Relaxed structures: YZrCu2Ga2

Films of YZrCu2Ga2 with (11-20) faces were cut to different thicknesses. Each has the bulk's composition, and bare surfaces. The in-plane lattice was held at the bulk's, and all atoms relaxed.

YZrCu2Ga2 (P-6m2), relaxed in r2SCAN (VASP):
{"group": "P-6m2", "cell": {"a": 4.25, "c": 6.861}, "sites": [["Cu", "2h", "1/3", "2/3", 0.2954], ["Ga", "2i", "2/3", "1/3", 0.2735], ["Y", "1a", 0, 0, 0], ["Zr", "1b", 0, 0, 0.5]]}

YZrCu2Ga2 (P-6m2), relaxed in PBEsol (VASP):
{"group": "P-6m2", "cell": {"a": 4.239, "c": 6.72}, "sites": [["Cu", "2h", "1/3", "2/3", 0.2922], ["Ga", "2i", "2/3", "1/3", 0.2755], ["Y", "1a", 0, 0, 0], ["Zr", "1b", 0, 0, 0.5]]}

The (11-20) surface of YZrCu2Ga2 (P-6m2), 4.2 Å film, relaxed in r2SCAN (VASP):
12
Lattice="6.8586 0 0 0 7.3613 0 0 0 15.1188" pbc="T T F"
Ga 1.992 6.084 6.355
Ga 4.866 6.084 6.355
Cu 2.022 1.236 6.496
Cu 4.836 1.236 6.496
Zr 3.429 3.678 6.715
Y 0 3.767 6.863
Y 0 0.086 8.256
Zr 3.429 7.359 8.404
Cu 2.022 4.916 8.623
Cu 4.836 4.916 8.623
Ga 1.992 2.403 8.763
Ga 4.866 2.403 8.763

The (11-20) surface of YZrCu2Ga2 (P-6m2), 4.2 Å film, relaxed in PBEsol (VASP):
12
Lattice="6.7214 0 0 0 7.3422 0 0 0 15.1188" pbc="T T F"
Ga 1.938 6.071 6.33
Ga 4.783 6.071 6.33
Cu 1.984 1.242 6.504
Cu 4.737 1.242 6.504
Zr 3.361 3.673 6.727
Y 0 3.728 6.857
Y 0 0.057 8.261
Zr 3.361 0.002 8.392
Cu 1.984 4.913 8.615
Cu 4.737 4.913 8.615
Ga 1.938 2.4 8.789
Ga 4.783 2.4 8.789

The (11-20) surface of YZrCu2Ga2 (P-6m2), 6.4 Å film, relaxed in r2SCAN (VASP):
18
Lattice="6.8586 0 0 0 7.3613 0 0 0 17.2376" pbc="T T F"
Ga 2.088 6.071 6.377
Ga 4.771 6.071 6.377
Cu 2.034 1.171 6.585
Cu 4.825 1.171 6.585
Y 0 3.894 6.558
Zr 3.429 3.61 6.651
Zr 3.429 0.061 8.619
Ga 1.641 2.519 8.619
Ga 5.217 2.519 8.619
Cu 2.011 4.948 8.619
Cu 4.848 4.948 8.619
Y 0 7.285 8.619
Zr 3.429 3.61 10.587
Cu 2.034 1.171 10.653
Cu 4.825 1.171 10.653
Y 0 3.894 10.68
Ga 2.088 6.071 10.86
Ga 4.771 6.071 10.86

The (11-20) surface of YZrCu2Ga2 (P-6m2), 6.4 Å film, relaxed in PBEsol (VASP):
18
Lattice="6.7214 0 0 0 7.3422 0 0 0 17.2376" pbc="T T F"
Ga 2.016 6.057 6.389
Ga 4.705 6.057 6.389
Y 0 3.845 6.541
Cu 1.984 1.177 6.58
Cu 4.738 1.177 6.58
Zr 3.361 3.588 6.659
Zr 3.361 0.1 8.619
Ga 1.572 2.517 8.619
Ga 5.149 2.517 8.619
Cu 1.994 4.939 8.619
Cu 4.728 4.939 8.619
Y 0 7.267 8.619
Zr 3.361 3.588 10.579
Cu 1.984 1.177 10.658
Cu 4.738 1.177 10.658
Y 0 3.845 10.697
Ga 2.016 6.057 10.849
Ga 4.705 6.057 10.849

The (11-20) surface of YZrCu2Ga2 (P-6m2), 8.5 Å film, relaxed in r2SCAN (VASP):
24
Lattice="6.8586 0 0 0 7.3613 0 0 0 19.3563" pbc="T T F"
Ga 2.085 6.074 6.378
Ga 4.773 6.074 6.378
Y 0 3.855 6.536
Cu 2.102 1.171 6.609
Cu 4.756 1.171 6.609
Zr 3.429 3.649 6.765
Y 0 7.312 8.369
Zr 3.429 0.015 8.68
Ga 1.555 2.501 8.652
Ga 5.303 2.501 8.652
Cu 2.023 4.922 8.671
Cu 4.836 4.922 8.671
Cu 2.023 1.241 10.686
Cu 4.836 1.241 10.686
Zr 3.429 3.696 10.676
Ga 1.555 6.182 10.705
Ga 5.303 6.182 10.705
Y 0 3.631 10.988
Zr 3.429 7.33 12.591
Cu 2.102 4.852 12.747
Cu 4.756 4.852 12.747
Y 0 0.174 12.82
Ga 2.085 2.393 12.979
Ga 4.773 2.393 12.979

The (11-20) surface of YZrCu2Ga2 (P-6m2), 8.5 Å film, relaxed in PBEsol (VASP):
24
Lattice="6.7214 0 0 0 7.3422 0 0 0 19.3563" pbc="T T F"
Ga 2.018 6.057 6.378
Ga 4.703 6.057 6.378
Y 0 3.789 6.546
Cu 2.041 1.175 6.604
Cu 4.68 1.175 6.604
Zr 3.361 3.621 6.746
Y 0 7.309 8.393
Cu 1.983 4.918 8.65
Cu 4.739 4.918 8.65
Zr 3.361 0.034 8.669
Ga 1.541 2.5 8.673
Ga 5.18 2.5 8.673
Cu 1.983 1.247 10.707
Cu 4.739 1.247 10.707
Zr 3.361 3.706 10.687
Ga 1.541 6.171 10.683
Ga 5.18 6.171 10.683
Y 0 3.638 10.963
Zr 3.361 7.292 12.611
Y 0 0.118 12.81
Cu 2.041 4.846 12.753
Cu 4.68 4.846 12.753
Ga 2.018 2.386 12.978
Ga 4.703 2.386 12.978
